Relaxed structures: TaMo3Au2

In TaMo3Au2, every Mo atom was replaced by Ti or Nb. Each began in the structure of TaMo3Au2, and the atoms and the lattice relaxed within its symmetry.

TaMo3Au2 (Amm2), relaxed in r2SCAN+D3(BJ)-ATM+SOC (our DFT code):
{"group": "Amm2", "cell": {"a": 3.342, "b": 4.297, "c": 13.601}, "sites": [["Au", "2a", 0, 0, 0.9994], ["Au", "2b", 0.5, 0, 0.5007], ["Mo", "2a", 0, 0, 0.3313], ["Mo", "2a", 0, 0, 0.6665], ["Mo", "2b", 0.5, 0, 0.1704], ["Ta", "2b", 0.5, 0, 0.8317]]}

TaMo3Au2 (Amm2), relaxed in MS-PBEl (VASP):
{"group": "Amm2", "cell": {"a": 3.353, "b": 4.287, "c": 13.575}, "sites": [["Au", "2a", 0, 0, 0.9998], ["Au", "2b", 0.5, 0, 0.5005], ["Mo", "2a", 0, 0, 0.3316], ["Mo", "2a", 0, 0, 0.6662], ["Mo", "2b", 0.5, 0, 0.1701], ["Ta", "2b", 0.5, 0, 0.8318]]}

TaMo3Au2 (Amm2), relaxed in HISS (our DFT code):
{"group": "Amm2", "cell": {"a": 3.306, "b": 4.311, "c": 13.642}, "sites": [["Au", "2a", 0, 0, 0.9997], ["Au", "2b", 0.5, 0, 0.5009], ["Mo", "2a", 0, 0, 0.3314], ["Mo", "2a", 0, 0, 0.6664], ["Mo", "2b", 0.5, 0, 0.1714], ["Ta", "2b", 0.5, 0, 0.8302]]}

TaMo3Au2 (Amm2), relaxed in vdW-DF-cx (SIESTA):
{"group": "Amm2", "cell": {"a": 3.316, "b": 4.329, "c": 13.635}, "sites": [["Au", "2a", 0, 0, 0.0011], ["Au", "2b", 0.5, 0, 0.4991], ["Mo", "2a", 0, 0, 0.3294], ["Mo", "2a", 0, 0, 0.6666], ["Mo", "2b", 0.5, 0, 0.1718], ["Ta", "2b", 0.5, 0, 0.8321]]}

TaTi3Au2 (Amm2), relaxed in PBEsol (our DFT code):
{"group": "Amm2", "cell": {"a": 4.039, "b": 4.041, "c": 12.228}, "sites": [["Au", "2a", 0, 0, 0.0027], ["Au", "2b", 0.5, 0, 0.4999], ["Ta", "2b", 0.5, 0, 0.8291], ["Ti", "2a", 0, 0, 0.3331], ["Ti", "2a", 0, 0, 0.6676], ["Ti", "2b", 0.5, 0, 0.1676]]}

TaTi3Au2 (Amm2), relaxed in r2SCAN+D3(BJ)-ATM+SOC (our DFT code):
{"group": "Amm2", "cell": {"a": 4.085, "b": 4.091, "c": 12.095}, "sites": [["Au", "2a", 0, 0, 0.004], ["Au", "2b", 0.5, 0, 0.4988], ["Ta", "2b", 0.5, 0, 0.8297], ["Ti", "2a", 0, 0, 0.3341], ["Ti", "2a", 0, 0, 0.6668], ["Ti", "2b", 0.5, 0, 0.1665]]}

TaTi3Au2 (Amm2), relaxed in MS-PBEl (VASP):
{"group": "Amm2", "cell": {"a": 4.132, "b": 4.125, "c": 11.973}, "sites": [["Au", "2a", 0, 0, 0.9968], ["Au", "2b", 0.5, 0, 0.5005], ["Ta", "2b", 0.5, 0, 0.1697], ["Ti", "2a", 0, 0, 0.3341], ["Ti", "2a", 0, 0, 0.6647], ["Ti", "2b", 0.5, 0, 0.8341]]}

TaTi3Au2 (Amm2), relaxed in HSE06 (our DFT code):
{"group": "Amm2", "cell": {"a": 4.15, "b": 4.15, "c": 11.906}, "sites": [["Au", "2a", 0, 0, 0.0051], ["Au", "2b", 0.5, 0, 0.4985], ["Ta", "2b", 0.5, 0, 0.8287], ["Ti", "2a", 0, 0, 0.3325], ["Ti", "2a", 0, 0, 0.668], ["Ti", "2b", 0.5, 0, 0.1672]]}

TaTi3Au2 (Amm2), relaxed in HISS (our DFT code):
{"group": "Amm2", "cell": {"a": 4.171, "b": 4.142, "c": 11.808}, "sites": [["Au", "2a", 0, 0, 0.9931], ["Au", "2b", 0.5, 0, 0.5027], ["Ta", "2b", 0.5, 0, 0.1712], ["Ti", "2a", 0, 0, 0.3321], ["Ti", "2a", 0, 0, 0.6672], ["Ti", "2b", 0.5, 0, 0.8337]]}

TaTi3Au2 (Amm2), relaxed in vdW-DF-cx (SIESTA):
{"group": "Amm2", "cell": {"a": 4.063, "b": 4.067, "c": 12.177}, "sites": [["Au", "2a", 0, 0, 0.0023], ["Au", "2b", 0.5, 0, 0.5009], ["Ta", "2b", 0.5, 0, 0.8286], ["Ti", "2a", 0, 0, 0.3328], ["Ti", "2a", 0, 0, 0.6678], ["Ti", "2b", 0.5, 0, 0.1677]]}

TaNb3Au2 (Amm2), relaxed in PBEsol (our DFT code):
{"group": "Amm2", "cell": {"a": 3.58, "b": 4.265, "c": 13.494}, "sites": [["Au", "2a", 0, 0, 0.9989], ["Au", "2b", 0.5, 0, 0.5004], ["Nb", "2a", 0, 0, 0.334], ["Nb", "2a", 0, 0, 0.6663], ["Nb", "2b", 0.5, 0, 0.1669], ["Ta", "2b", 0.5, 0, 0.8335]]}

TaNb3Au2 (Amm2), relaxed in r2SCAN+D3(BJ)-ATM+SOC (our DFT code):
{"group": "Amm2", "cell": {"a": 3.629, "b": 4.256, "c": 13.501}, "sites": [["Au", "2a", 0, 0, 0.9986], ["Au", "2b", 0.5, 0, 0.5004], ["Nb", "2a", 0, 0, 0.3347], ["Nb", "2a", 0, 0, 0.6659], ["Nb", "2b", 0.5, 0, 0.1665], ["Ta", "2b", 0.5, 0, 0.834]]}

TaNb3Au2 (Amm2), relaxed in MS-PBEl (VASP):
{"group": "Amm2", "cell": {"a": 3.622, "b": 4.261, "c": 13.475}, "sites": [["Au", "2a", 0, 0, 0.9988], ["Au", "2b", 0.5, 0, 0.5004], ["Nb", "2a", 0, 0, 0.3348], ["Nb", "2a", 0, 0, 0.6657], ["Nb", "2b", 0.5, 0, 0.1663], ["Ta", "2b", 0.5, 0, 0.834]]}

TaNb3Au2 (Amm2), relaxed in HSE06 (our DFT code):
{"group": "Amm2", "cell": {"a": 3.608, "b": 4.282, "c": 13.586}, "sites": [["Au", "2a", 0, 0, 0.9987], ["Au", "2b", 0.5, 0, 0.5006], ["Nb", "2a", 0, 0, 0.3334], ["Nb", "2a", 0, 0, 0.6669], ["Nb", "2b", 0.5, 0, 0.1678], ["Ta", "2b", 0.5, 0, 0.8325]]}

TaNb3Au2 (Amm2), relaxed in HISS (our DFT code):
{"group": "Amm2", "cell": {"a": 3.608, "b": 4.27, "c": 13.581}, "sites": [["Au", "2a", 0, 0, 0.9988], ["Au", "2b", 0.5, 0, 0.5005], ["Nb", "2a", 0, 0, 0.3335], ["Nb", "2a", 0, 0, 0.667], ["Nb", "2b", 0.5, 0, 0.1679], ["Ta", "2b", 0.5, 0, 0.8323]]}

TaNb3Au2 (Amm2), relaxed in vdW-DF-cx (SIESTA):
{"group": "Amm2", "cell": {"a": 3.566, "b": 4.305, "c": 13.519}, "sites": [["Au", "2a", 0, 0, 0.9992], ["Au", "2b", 0.5, 0, 0.5003], ["Nb", "2a", 0, 0, 0.3339], ["Nb", "2a", 0, 0, 0.6665], ["Nb", "2b", 0.5, 0, 0.1672], ["Ta", "2b", 0.5, 0, 0.8329]]}

TaNb3Au2 (Amm2), held on the lattice of TaMo3Au2, relaxed in r2SCAN (our DFT code):
{"group": "Amm2", "cell": {"a": 3.342, "b": 4.325, "c": 13.66}, "sites": [["Au", "2a", 0, 0, 0.9989], ["Au", "2b", 0.5, 0, 0.5005], ["Nb", "2a", 0, 0, 0.3328], ["Nb", "2a", 0, 0, 0.6674], ["Nb", "2b", 0.5, 0, 0.1684], ["Ta", "2b", 0.5, 0, 0.832]]}

TaNb3Au2 (Amm2), held on the lattice of TaMo3Au2, relaxed in PBEsol (our DFT code):
{"group": "Amm2", "cell": {"a": 3.33, "b": 4.279, "c": 13.577}, "sites": [["Au", "2a", 0, 0, 0.9991], ["Au", "2b", 0.5, 0, 0.5005], ["Nb", "2a", 0, 0, 0.333], ["Nb", "2a", 0, 0, 0.6671], ["Nb", "2b", 0.5, 0, 0.1679], ["Ta", "2b", 0.5, 0, 0.8325]]}

TaNb3Au2 (Amm2), held on the lattice of TaMo3Au2, relaxed in r2SCAN+D3(BJ)-ATM+SOC (our DFT code):
{"group": "Amm2", "cell": {"a": 3.342, "b": 4.298, "c": 13.6}, "sites": [["Au", "2a", 0, 0, 0.9988], ["Au", "2b", 0.5, 0, 0.5005], ["Nb", "2a", 0, 0, 0.3331], ["Nb", "2a", 0, 0, 0.6671], ["Nb", "2b", 0.5, 0, 0.168], ["Ta", "2b", 0.5, 0, 0.8325]]}

TaNb3Au2 (Amm2), held on the lattice of TaMo3Au2, relaxed in MS-PBEl (VASP):
{"group": "Amm2", "cell": {"a": 3.353, "b": 4.286, "c": 13.574}, "sites": [["Au", "2a", 0, 0, 0.999], ["Au", "2b", 0.5, 0, 0.5005], ["Nb", "2a", 0, 0, 0.3334], ["Nb", "2a", 0, 0, 0.6669], ["Nb", "2b", 0.5, 0, 0.1676], ["Ta", "2b", 0.5, 0, 0.8326]]}

TaNb3Au2 (Amm2), held on the lattice of TaMo3Au2, relaxed in HSE06 (our DFT code):
{"group": "Amm2", "cell": {"a": 3.317, "b": 4.313, "c": 13.675}, "sites": [["Au", "2a", 0, 0, 0.9992], ["Au", "2b", 0.5, 0, 0.5005], ["Nb", "2a", 0, 0, 0.3324], ["Nb", "2a", 0, 0, 0.6675], ["Nb", "2b", 0.5, 0, 0.1689], ["Ta", "2b", 0.5, 0, 0.8315]]}

TaNb3Au2 (Amm2), held on the lattice of TaMo3Au2, relaxed in HISS (our DFT code):
{"group": "Amm2", "cell": {"a": 3.305, "b": 4.313, "c": 13.644}, "sites": [["Au", "2a", 0, 0, 0.9991], ["Au", "2b", 0.5, 0, 0.5005], ["Nb", "2a", 0, 0, 0.3326], ["Nb", "2a", 0, 0, 0.6675], ["Nb", "2b", 0.5, 0, 0.1689], ["Ta", "2b", 0.5, 0, 0.8314]]}

TaNb3Au2 (Amm2), held on the lattice of TaMo3Au2, relaxed in vdW-DF-cx (SIESTA):
{"group": "Amm2", "cell": {"a": 3.317, "b": 4.328, "c": 13.634}, "sites": [["Au", "2a", 0, 0, 0.9993], ["Au", "2b", 0.5, 0, 0.5003], ["Nb", "2a", 0, 0, 0.3328], ["Nb", "2a", 0, 0, 0.6673], ["Nb", "2b", 0.5, 0, 0.1683], ["Ta", "2b", 0.5, 0, 0.832]]}
